Relaxed structures: CdS

Shear strain was applied to CdS between [110] and [001]. The strain is the decrease of the right angle between them, in hundredths of a radian. Only the atoms relaxed in the strained cells.

CdS (F-43m), +1.5% shear strain between [110] and [001], relaxed in SCAN+rVV10 (VASP):
{"group": "Cm", "cell": {"a": 7.114, "b": 4.136, "c": 4.136, "beta": 124.69}, "sites": [["Cd", "2a", 0, 0, 0.998], ["S", "2a", 0.25, 0.5, 0.252]]}

CdS (F-43m), +3% shear strain between [110] and [001], relaxed in SCAN+rVV10 (VASP):
{"group": "Cm", "cell": {"a": 7.063, "b": 4.136, "c": 4.137, "beta": 124.11}, "sites": [["Cd", "2a", 0.0001, 0, 0.9955], ["S", "2a", 0.2499, 0.5, 0.2545]]}

CdS (F-43m), +4.5% shear strain between [110] and [001], relaxed in SCAN+rVV10 (VASP):
{"group": "Cm", "cell": {"a": 7.012, "b": 4.136, "c": 4.137, "beta": 123.54}, "sites": [["Cd", "2a", 0.0002, 0, 0.993], ["S", "2a", 0.2498, 0.5, 0.257]]}
